Computed properties of CrWMn2O8 (C2/m)

CrWMn2O8 was built from CrMnO4 (Cmcm) by making a 2 + 2 superlattice of Cr and W (001) planes.

How was it computed?
We optimised the atoms and lattice with plane-wave r2SCAN in our DFT code, keeping the symmetry. We then ran the hybrid HSE06 (VASP) on the result.

Computing times, on virtual CPUs of a shared AMD EPYC server
Method | k-points | One run
r2SCAN (our DFT code) | 4×4×2 | 2.2 min on 2 CPUs
r2SCAN (VASP) | 4×4×2 | not given
r2SCAN+rVV10 (our DFT code) | 4×4×2 | 63 s on 6 CPUs
HSE06 (VASP) | 3×3×1 | not given
PBEsol+DMFT (w2dynamics) | 8×8×4 | not given
One run is the wall time to compute the 24-atom cell from scratch, at fixed geometry with those k-points, plus any analysis of its bands, orbitals and charges, which differs between methods. DMFT's k-points and times are for primitive cells, which can have fewer atoms, and one run covers its bands and all the iterations of its loop.

Spin-orbit coupling is left out of the properties listed below, though the crystal holds W. The formation energy's elemental references include antiferromagnetic fcc Mn. Bulk CrWMn2O8 (2 + 2 superlattice) was computed with parallel spins. At its relaxed geometry under PBEsol, the lower of two antiparallel starts ends within 15 meV per magnetic atom, so the true order is left open.

What does the calculation predict?
Band gap (eV): r2SCAN gives 0.36, HSE06 gives 1.26
Formation energy (eV/atom): r2SCAN gives −2.103
Spin moment per atom (μB): r2SCAN gives 0.83, HSE06 gives 0.83
Volume per atom (Å³): r2SCAN gives 13.11

In r2SCAN the valence edge is mainly Mn d and O p; the conduction edge is mainly Cr d and O p. The machine-learned potential MACE-MPA-0 disagrees on the volume per atom, giving 14.64 Å³. PBEsol in our DFT code disagrees on the band gap, giving 0.00 eV. Dynamical mean-field theory (PBEsol+DMFT in w2dynamics; U = 5.7 eV and J = 0.7 eV on Cr d; U = 6.8 eV and J = 0.76 eV on Mn d; a static U of 8 eV on O p) describes the paramagnet at 600 K. Such results depend on U and J, and a gap is typically 0.6 eV off. The paramagnet is an insulator, whose states are 60% Cr and Mn d just below the gap and 66% just above. It has a gap of about 1.6 eV and unscreened d moments of up to 4.8 μB.

What is known of its stability?
At 0 K, the machine-learned potential MACE-MPA-0 finds no imaginary vibration at the zone centre.

Where are the atoms?
The crystal is monoclinic, C2/m (No. 12), with a = 8.440 Å, b = 5.716 Å, c = 13.043 Å, β = 90.0°. Its sites are O 4i (0.237, 0, 0.7385), 4i (0.242, 0, 0.2230), 4i (0.238, 0, 0.0215), 4i (0.244, 0, 0.5179), 8j (0.020, 0.239, 0.3693), 8j (0.468, 0.248, 0.1205); W 4i (0.359, 0, 0.6300); Cr 4i (0.356, 0, 0.1209); Mn 4i (0.002, 0, 0.2393), 2a (0, 0, 0), 2c (0, 0, 1/2).